Tl2HSCl (P4mm)

This crystal was derived from Tl2HSI (P4mm) by replacing I by Cl.

How was it computed?
We optimised the atoms and lattice with plane-wave r2SCAN in our DFT code, keeping the symmetry. For comparison we relaxed it with the hybrid HSE06 (VASP), PBEsol (our DFT code) and r2SCAN+SOC (our DFT code).

Computing times, on virtual CPUs of a shared AMD EPYC server
Method | k-points | One run
r2SCAN (our DFT code) | 4×4×6 | 17 s on 1 CPU
PBEsol (our DFT code) | 4×4×6 | 10 s on 1 CPU
r2SCAN+SOC (our DFT code) | 4×4×6 | 32 s on 1 CPU
HSE06 (VASP) | 3×3×4 | not given
RPA@r2SCAN (VASP) | n/a | not given
One run is the wall time to compute the 5-atom cell from scratch, at fixed geometry with those k-points, plus any analysis of its bands, orbitals and charges, which differs between methods. Semilocal runs correct the energies, forces and stresses of HSE06 (VASP) for a coarse k-mesh, and a single run's time leaves them out. The RPA's time for a cell covers about twenty starts of its program, on the primitive cell and several k-meshes, which count as one run.

A machine-learned potential finds that this structure, once disturbed, distorts and gains at least 19 meV per atom. The formation energy's elemental references include the S8 molecule. The HSE06 k-mesh is coarse, which can put its gap about 0.05 eV off.

Where are the atoms?
data_Tl2HSCl
_symmetry_space_group_name_H-M 'P4mm'
_symmetry_Int_Tables_number 99
_cell_length_a 5.693
_cell_length_b 5.693
_cell_length_c 3.851
_cell_angle_alpha 90
_cell_angle_beta 90
_cell_angle_gamma 90
loop_
_atom_site_label
_atom_site_fract_x
_atom_site_fract_y
_atom_site_fract_z
H1 0 0 0.3526
S1 0 0 0.7013
Cl1 0.5 0.5 0.6455
Tl1 0 0.5 0.0428

What does the calculation predict?
Property | r2SCAN | HSE06 | PBEsol | r2SCAN+SOC
Band gap (eV) | 1.60 | 2.10 | 0.94 | 1.40
Formation energy (eV/atom) | −0.625 | −0.537 | −0.490 | −0.560
Volume per atom (Å³) | 24.97 | 26.71 | 23.39 | 24.95
Harmonic-mean electron mass (m_e) | 0.290 | 0.347 | 0.249 | 0.503
Harmonic-mean hole mass (m_e) | 0.38 | 0.41 | 0.28 | 0.37
Long-wavelength refractive index | 2.33 | n/a | n/a | n/a
Highest TO phonon at Γ (cm⁻¹) | 2648 | 2683 | 2483 | n/a

In r2SCAN the gap is indirect; the valence edge is mainly S p and Tl s; the conduction edge is mainly Tl p.

What is known of its stability?
At 0 K, r2SCAN finds it unstable, with imaginary vibration at the zone centre (down to 180i cm⁻¹). The RPA's numerical error is about 5 meV per atom in a crystal with a clear gap and 15 in one without, or at times three times that, so it doesn't resolve smaller differences. In RPA@r2SCAN (VASP), at the r2SCAN geometry, this crystal's formation energy from the elements is −0.625 eV/atom.